Relaxed structures: GaAlBi2

Biaxial strain was applied to GaAlBi2 in the (0001) plane. Positive strain is tensile. The atoms and the rest of the lattice relaxed, so that the only stress is the imposed one.

GaAlBi2 (P3m1), +1% biaxial strain in the (0001) plane, relaxed in PBEsol (VASP):
{"group": "P3m1", "cell": {"a": 4.515, "c": 7.32}, "sites": [["Al", "1a", 0, 0, 0.9983], ["Bi", "1a", 0, 0, 0.3765], ["Bi", "1b", "1/3", "2/3", 0.8755], ["Ga", "1b", "1/3", "2/3", 0.4997]]}

GaAlBi2 (P3m1), +2% biaxial strain in the (0001) plane, relaxed in PBEsol (VASP):
{"group": "P3m1", "cell": {"a": 4.56, "c": 7.284}, "sites": [["Al", "1a", 0, 0, 0.9971], ["Bi", "1a", 0, 0, 0.3776], ["Bi", "1b", "1/3", "2/3", 0.8768], ["Ga", "1b", "1/3", "2/3", 0.4985]]}

GaAlBi2 (P3m1), +3% biaxial strain in the (0001) plane, relaxed in PBEsol (VASP):
{"group": "P3m1", "cell": {"a": 4.604, "c": 7.252}, "sites": [["Al", "1a", 0, 0, 0.9959], ["Bi", "1a", 0, 0, 0.3786], ["Bi", "1b", "1/3", "2/3", 0.8781], ["Ga", "1b", "1/3", "2/3", 0.4974]]}

GaAlBi2 (P3m1), +3% biaxial strain in the (0001) plane, other dimensions held, relaxed in PBEsol (VASP):
{"group": "P3m1", "cell": {"a": 4.604, "c": 7.357}, "sites": [["Al", "1a", 0, 0, 0.9972], ["Bi", "1a", 0, 0, 0.3775], ["Bi", "1b", "1/3", "2/3", 0.8767], ["Ga", "1b", "1/3", "2/3", 0.4986]]}
